Computed properties of GdScGe2 (Pbcm)

This crystal was built from GdGe (Cmcm) by making a 2 + 2 superlattice of Gd and Sc (100) planes.

How was it computed?
We optimised the atoms and lattice with plane-wave PBEsol, keeping the symmetry. For comparison we relaxed it with the machine-learned potential SevenNet-l3i5.

Computing times, on virtual CPUs of a shared Intel Xeon (Granite Rapids) server
Method | k-points | One run
PBEsol | 8×4×3 | 2.8 min on 8 CPUs
SevenNet-l3i5 | n/a | under 1 s on 1 CPU
One run is the wall time to compute the 16-atom cell from scratch, at fixed geometry with those k-points, plus any analysis of its bands, orbitals and charges, which differs between methods.

The density of states is a broadened average over interpolated bands, and can be 20% or more from the value at the Fermi level itself. PBEsol: Without U the 4f levels lie too near the Fermi level. Bulk GdScGe2 (2 + 2 superlattice) was computed with parallel spins. At its relaxed geometry under PBEsol, the lower of two antiparallel starts ends within 15 meV per magnetic atom, so the true order is left open.

Where are the atoms?
{"space_group": "Pbcm (No. 57)", "abc_angstrom": [8.276, 10.373, 3.84], "angles": [90, 90, 90], "sites": [["Ge", "4d", 0.1129, 0.6617, 0.25], ["Ge", "4d", 0.3609, 0.1655, 0.25], ["Sc", "4d", 0.1222, 0.387, 0.25], ["Gd", "4d", 0.6266, 0.3879, 0.25]]}

What is known of its stability?
At 0 K, SevenNet-l3i5 finds no imaginary vibration in a supercell of 32 atoms.

What does the calculation predict?
Property | PBEsol | SevenNet-l3i5
Formation energy (eV/atom) | −0.899 | −0.838
Spin moment per atom (μB) | 1.79 | n/a
Volume per atom (Å³) | 20.61 | 21.51
Bulk modulus (GPa) | n/a | 78
Density of states within 0.4 eV of E_F (states/eV per atom) | 0.64 | n/a

It has no band gap in PBEsol.